Computed properties of InIr5 (P-3m1)

InIr5 was derived from AgCu5 (P-3m1) by replacing Ag by In, then replacing Cu by Ir.

We optimised the atoms and lattice with plane-wave r2SCAN in VASP, keeping the symmetry. For comparison we relaxed it with the machine-learned potential MACE-MPA-0.

Computing times, on virtual CPUs of a shared Intel Xeon server
Method | k-points | One run
r2SCAN (VASP) | 16×16×3 | not given
r2SCAN (GPAW) | 16×16×3 | 4.2 min on 8 CPUs
MS-PBEl (VASP) | 16×16×3 | not given
MACE-MPA-0 | n/a | under 1 s on 1 CPU
One run is the wall time to compute the 6-atom cell from scratch, at fixed geometry with those k-points, plus any analysis of its bands, orbitals and charges, which differs between methods.

The density of states is a broadened average over interpolated bands, and can be 20% or more from the value at the Fermi level itself.

data_InIr5
_symmetry_space_group_name_H-M 'P-3m1'
_symmetry_Int_Tables_number 164
_cell_length_a 2.792
_cell_length_b 2.792
_cell_length_c 13.42
_cell_angle_alpha 90
_cell_angle_beta 90
_cell_angle_gamma 120
loop_
_atom_site_label
_atom_site_fract_x
_atom_site_fract_y
_atom_site_fract_z
Ir1 0 0 0
Ir2 0.3333 0.6667 0.1629
Ir3 0.6667 0.3333 0.3263
In1 0 0 0.5

Formation energy (eV/atom): r2SCAN gives 0.135, MACE-MPA-0 gives 0.155
Volume per atom (Å³): r2SCAN gives 15.10, MACE-MPA-0 gives 15.15
Bulk modulus (GPa): MACE-MPA-0 gives 297
Density of states within 0.4 eV of E_F (states/eV per atom): r2SCAN gives 0.86

It has no band gap in r2SCAN, and the states at the Fermi level are mainly Ir d.

At 0 K, MACE-MPA-0 finds no imaginary vibration in a supercell of 24 atoms. In r2SCAN it is unstable against its elements.